Relaxed structures: P3N5

Hydrostatic pressure was applied to P3N5. The atoms and the lattice relaxed at each pressure.

P3N5 (Imm2), relaxed in r2SCAN (VASP):
{"group": "Imm2", "cell": {"a": 2.611, "b": 12.899, "c": 4.42}, "sites": [["N", "2b", 0, 0.5, 0.689], ["N", "4d", 0, 0.1038, 0.769], ["N", "4d", 0, 0.2248, 0.4182], ["P", "2a", 0, 0, 0.9923], ["P", "4d", 0, 0.3177, 0.145]]}

P3N5 (Imm2), at 4 GPa, relaxed in r2SCAN (VASP):
{"group": "Imm2", "cell": {"a": 2.602, "b": 12.767, "c": 4.35}, "sites": [["N", "2b", 0, 0.5, 0.7023], ["N", "4d", 0, 0.1039, 0.7733], ["N", "4d", 0, 0.2223, 0.4079], ["P", "2a", 0, 0, 0.0012], ["P", "4d", 0, 0.3186, 0.1398]]}

P3N5 (Imm2), at 8 GPa, relaxed in r2SCAN (VASP):
{"group": "Imm2", "cell": {"a": 2.594, "b": 12.648, "c": 4.292}, "sites": [["N", "2b", 0, 0.5, 0.7133], ["N", "4d", 0, 0.104, 0.7768], ["N", "4d", 0, 0.2204, 0.3996], ["P", "2a", 0, 0, 0.0086], ["P", "4d", 0, 0.3194, 0.1355]]}

P3N5 (Imm2), at 8 GPa, relaxed in PBEsol (VASP):
{"group": "Imm2", "cell": {"a": 2.6, "b": 12.618, "c": 4.27}, "sites": [["N", "2b", 0, 0.5, 0.7251], ["N", "4d", 0, 0.1042, 0.7801], ["N", "4d", 0, 0.219, 0.3923], ["P", "2a", 0, 0, 0.0147], ["P", "4d", 0, 0.3203, 0.1305]]}

P3N5 (Imm2), at 16 GPa, relaxed in r2SCAN (VASP):
{"group": "Imm2", "cell": {"a": 2.578, "b": 12.437, "c": 4.203}, "sites": [["N", "2b", 0, 0.5, 0.2691], ["N", "4d", 0, 0.1041, 0.2181], ["N", "4d", 0, 0.2176, 0.613], ["P", "2a", 0, 0, 0.9801], ["P", "4d", 0, 0.3208, 0.8715]]}

P3N5 (Imm2), at 16 GPa, relaxed in PBEsol (VASP):
{"group": "Imm2", "cell": {"a": 2.585, "b": 12.376, "c": 4.179}, "sites": [["N", "2b", 0, 0.5, 0.7442], ["N", "4d", 0, 0.1044, 0.7857], ["N", "4d", 0, 0.2162, 0.379], ["P", "2a", 0, 0, 0.0269], ["P", "4d", 0, 0.3218, 0.1227]]}
